Relaxed structures: Cu2In3Sn

In Cu2In3Sn, every In atom was replaced by Ga, Ag, Cd or Au. Each began in the structure of Cu2In3Sn, and the atoms and the lattice relaxed within its symmetry.

Cu2In3Sn (Cmmm), unstable to distortion according to a learned potential, relaxed in PBEsol:
{"group": "Cmmm", "cell": {"a": 4.274, "b": 13.881, "c": 4.152}, "sites": [["Cu", "4j", 0, 0.3008, 0.5], ["In", "2b", 0, 0.5, 0], ["In", "4i", 0, 0.1731, 0], ["Sn", "2d", 0, 0, 0.5]]}

Cu2In3Sn (Cmmm), unstable to distortion according to a learned potential, relaxed in HSE06:
{"group": "Cmmm", "cell": {"a": 4.358, "b": 14.154, "c": 4.177}, "sites": [["Cu", "4j", 0, 0.3028, 0.5], ["In", "2b", 0, 0.5, 0], ["In", "4i", 0, 0.1732, 0], ["Sn", "2d", 0, 0, 0.5]]}

Cu2Ga3Sn (Cmmm), unstable to distortion according to a learned potential, relaxed in PBEsol:
{"group": "Cmmm", "cell": {"a": 4.099, "b": 12.075, "c": 3.979}, "sites": [["Cu", "4j", 0, 0.3168, 0.5], ["Ga", "2b", 0, 0.5, 0], ["Ga", "4i", 0, 0.1808, 0], ["Sn", "2d", 0, 0, 0.5]]}

Cu2Ga3Sn (Cmmm), unstable to distortion according to a learned potential, relaxed in HSE06:
{"group": "Cmmm", "cell": {"a": 4.182, "b": 12.063, "c": 4.084}, "sites": [["Cu", "4j", 0, 0.3188, 0.5], ["Ga", "2b", 0, 0.5, 0], ["Ga", "4i", 0, 0.181, 0], ["Sn", "2d", 0, 0, 0.5]]}

Cu2Ag3Sn (Cmmm), relaxed in PBEsol:
{"group": "Cmmm", "cell": {"a": 4.104, "b": 11.281, "c": 4.117}, "sites": [["Ag", "2b", 0, 0.5, 0], ["Ag", "4i", 0, 0.1731, 0], ["Cu", "4j", 0, 0.3281, 0.5], ["Sn", "2d", 0, 0, 0.5]]}

Cu2Ag3Sn (Cmmm), relaxed in HSE06:
{"group": "Cmmm", "cell": {"a": 4.159, "b": 11.577, "c": 4.171}, "sites": [["Ag", "2b", 0, 0.5, 0], ["Ag", "4i", 0, 0.1726, 0], ["Cu", "4j", 0, 0.3286, 0.5], ["Sn", "2d", 0, 0, 0.5]]}

Cu2Cd3Sn (Cmmm), unstable to distortion according to a learned potential, relaxed in PBEsol:
{"group": "Cmmm", "cell": {"a": 4.161, "b": 12.622, "c": 4.146}, "sites": [["Cd", "2b", 0, 0.5, 0], ["Cd", "4i", 0, 0.1751, 0], ["Cu", "4j", 0, 0.3203, 0.5], ["Sn", "2d", 0, 0, 0.5]]}

Cu2Cd3Sn (Cmmm), unstable to distortion according to a learned potential, relaxed in HSE06:
{"group": "Cmmm", "cell": {"a": 4.288, "b": 12.852, "c": 4.168}, "sites": [["Cd", "2b", 0, 0.5, 0], ["Cd", "4i", 0, 0.1761, 0], ["Cu", "4j", 0, 0.3244, 0.5], ["Sn", "2d", 0, 0, 0.5]]}

Cu2Au3Sn (Cmmm), relaxed in PBEsol:
{"group": "Cmmm", "cell": {"a": 4.154, "b": 12.231, "c": 3.801}, "sites": [["Au", "2b", 0, 0.5, 0], ["Au", "4i", 0, 0.175, 0], ["Cu", "4j", 0, 0.3303, 0.5], ["Sn", "2d", 0, 0, 0.5]]}

Cu2Au3Sn (Cmmm), relaxed in HSE06:
{"group": "Cmmm", "cell": {"a": 4.256, "b": 12.46, "c": 3.771}, "sites": [["Au", "2b", 0, 0.5, 0], ["Au", "4i", 0, 0.1752, 0], ["Cu", "4j", 0, 0.3318, 0.5], ["Sn", "2d", 0, 0, 0.5]]}

Cu2Au3Sn (Cmmm), held on the lattice of Cu2In3Sn, relaxed in r2SCAN:
{"group": "Cmmm", "cell": {"a": 4.282, "b": 14.281, "c": 4.18}, "sites": [["Au", "2b", 0, 0.5, 0], ["Au", "4i", 0, 0.1772, 0], ["Cu", "4j", 0, 0.2968, 0.5], ["Sn", "2d", 0, 0, 0.5]]}

Cu2Au3Sn (Cmmm), held on the lattice of Cu2In3Sn, relaxed in PBEsol:
{"group": "Cmmm", "cell": {"a": 4.274, "b": 13.878, "c": 4.152}, "sites": [["Au", "2b", 0, 0.5, 0], ["Au", "4i", 0, 0.176, 0], ["Cu", "4j", 0, 0.3015, 0.5], ["Sn", "2d", 0, 0, 0.5]]}

Cu2Au3Sn (Cmmm), held on the lattice of Cu2In3Sn, relaxed in HSE06:
{"group": "Cmmm", "cell": {"a": 4.365, "b": 14.131, "c": 4.178}, "sites": [["Au", "2b", 0, 0.5, 0], ["Au", "4i", 0, 0.1778, 0], ["Cu", "4j", 0, 0.3056, 0.5], ["Sn", "2d", 0, 0, 0.5]]}
